Computed properties of Ta11NbCr4 (Pm-3m)

This crystal was built from Nb3Cr (Fm-3m) by replacing 91.7% of the Nb by Ta in an ordered pattern.

Method
The geometry is from r2SCAN (VASP, 450 eV cutoff) under symmetry constraints. Values from PBEsol (Quantum ESPRESSO) and the machine-learned potential PET-OMat-S follow a separate relaxation.

Computing times, on virtual CPUs of a shared Intel Xeon server
Method | k-points | One run
r2SCAN (VASP) | 5×5×5 | not given
PBEsol (Quantum ESPRESSO) | 5×5×5 | 2.5 min on 8 CPUs
r2SCAN-L (VASP) | 5×5×5 | not given
PET-OMat-S | n/a | under 1 s on 1 CPU
One run is the wall time to compute the 16-atom cell from scratch, at fixed geometry with those k-points, plus any analysis of its bands, orbitals and charges, which differs between methods.

The properties listed below are for a state with no moment on Cr. The density of states is a broadened average over interpolated bands, and can be 20% or more from the value at the Fermi level itself. The k-mesh alone can make changes of about 3% in the density of states, so its trend here is hardly resolved.

Structure
{"space_group": "Pm-3m (No. 221)", "abc_angstrom": [6.398, 6.398, 6.398], "angles": [90, 90, 90], "sites": [["Cr", "3c", 0, 0.5, 0.5], ["Cr", "1a", 0, 0, 0], ["Ta", "3d", 0, 0, 0.5], ["Nb", "1b", 0.5, 0.5, 0.5], ["Ta", "8g", 0.2507, 0.2507, 0.2507]]}

Properties
Method | Formation energy (eV/atom) | Volume per atom (Å³) | Bulk modulus (GPa) | Density of states within 0.4 eV of E_F (states/eV per atom)
r2SCAN | 0.168 | 16.37 | n/a | 1.19
PBEsol | 0.080 | 15.99 | n/a | 1.19
PET-OMat-S | 0.081 | 16.62 | 191 | n/a

It has no band gap in r2SCAN, and the states at the Fermi level are mainly Ta d and Cr d.

Stability
At 0 K, PET-OMat-S finds no imaginary vibration at the zone centre. In r2SCAN it is unstable against its elements.